Relaxed structures: CdZnTe2

In CdZnTe2, one Te atom in 14 (next to 3 Cd and 1 Zn) was replaced by Sb or I. All runs used one cell of 28 atoms, in which the atoms and the lattice relaxed.

Sb substituting for Te (next to 3 Cd and 1 Zn) in CdZnTe2 (R3m), 1 in 14, relaxed in PBE (VASP):
{"group": "R3", "cell": {"a": 11.898, "c": 22.422}, "sites": [["Cd", "3a", 0, 0, 0.3239], ["Cd", "9b", 0.0453, 0.2304, 0.9907], ["Cd", "9b", 0.1416, 0.7152, 0.3226], ["Sb", "3a", 0, 0, 0.9389], ["Te", "3a", 0, 0, 0.4511], ["Te", "9b", 0.0477, 0.2391, 0.118], ["Te", "9b", 0.0484, 0.239, 0.6074], ["Te", "9b", 0.1422, 0.714, 0.4496], ["Te", "9b", 0.145, 0.7174, 0.9405], ["Zn", "3a", 0, 0, 0.8229], ["Zn", "9b", 0.0496, 0.2392, 0.4879], ["Zn", "9b", 0.1427, 0.7141, 0.8208]]}

I substituting for Te (next to 3 Cd and 1 Zn) in CdZnTe2 (R3m), 1 in 14, relaxed in PBE (VASP):
{"group": "R3", "cell": {"a": 12.022, "c": 22.495}, "sites": [["Cd", "3a", 0, 0, 0.8944], ["Cd", "9b", 0.0513, 0.2561, 0.565], ["Cd", "9b", 0.1447, 0.7163, 0.895], ["I", "3a", 0, 0, 0.5125], ["Te", "3a", 0, 0, 0.0221], ["Te", "9b", 0.0481, 0.2374, 0.6905], ["Te", "9b", 0.0498, 0.2378, 0.1785], ["Te", "9b", 0.1414, 0.7126, 0.5118], ["Te", "9b", 0.1425, 0.7159, 0.0224], ["Zn", "3a", 0, 0, 0.3811], ["Zn", "9b", 0.0458, 0.2364, 0.0584], ["Zn", "9b", 0.1428, 0.7159, 0.3918]]}
